Relaxed structures: ZnGeAs2

One point defect at a time was put into ZnGeAs2: Zn vacancy; Ge interstitial. The perfect cell has 32 atoms. Its lattice was held, and the atoms relaxed.

A neutral Zn vacancy in ZnGeAs2 (I-42d), 32-atom cell, relaxed in PBE (GPAW):
{"group": "I-4", "cell": {"a": 8.133, "c": 22.725}, "sites": [["As", "8g", 0.0002, 0.7486, 0.4373], ["As", "8g", 0.0003, 0.2489, 0.1872], ["As", "8g", 0.0017, 0.2535, 0.6852], ["As", "8g", 0.0026, 0.2301, 0.9462], ["Ge", "4e", 0, 0, 0.2518], ["Ge", "4f", 0, 0.5, 0.5012], ["Ge", "8g", 0.2427, 0.2483, 0.8774], ["Zn", "2b", 0, 0, 0.5], ["Zn", "2c", 0, 0.5, 0.25], ["Zn", "2d", 0, 0.5, 0.75], ["Zn", "8g", 0.2399, 0.7537, 0.8786]]}

A neutral Ge interstitial in ZnGeAs2 (I-42d), 32-atom cell, relaxed in PBE (GPAW):
33
Lattice="5.751 -5.751 0 -5.751 -5.751 0 0 5.751 -11.3627" pbc="T T T"
Ge -2.875 -2.876 -11.359
Ge 1.774 -3.9 -10.511
Ge 3.977 -1.851 -10.511
As -1.403 -4.358 -10.049
As -4.348 -1.393 -10.049
As 1.438 -1.32 -9.926
As -1.438 1.32 -9.926
Zn -0.046 -2.88 -8.54
Ge -2.864 -0.118 -8.473
Ge 2.864 0.118 -8.473
Zn 0.045 2.88 -8.54
As 1.442 -4.338 -7.154
As 4.309 -1.413 -7.154
As -1.43 -1.511 -7.039
As 1.429 1.511 -7.039
Zn 2.875 -2.876 -5.778
Ge 0 -5.751 -5.731
Ge 0 0 -5.693
Zn -2.876 -2.876 -5.574
As 1.406 -7.151 -4.274
As -1.406 -4.351 -4.274
As 4.29 -4.287 -4.34
As 1.461 -1.464 -4.34
Ge -0.038 -8.619 -2.902
Zn -2.859 -5.818 -2.914
Zn 2.859 -5.684 -2.914
Ge 0.038 -2.883 -2.902
As -4.197 -4.197 -1.628
As -1.554 -1.554 -1.628
As -1.455 -7.211 -1.448
As 1.455 -4.291 -1.448
Zn 0 0 -0.528
Zn 0 -5.751 -0.108
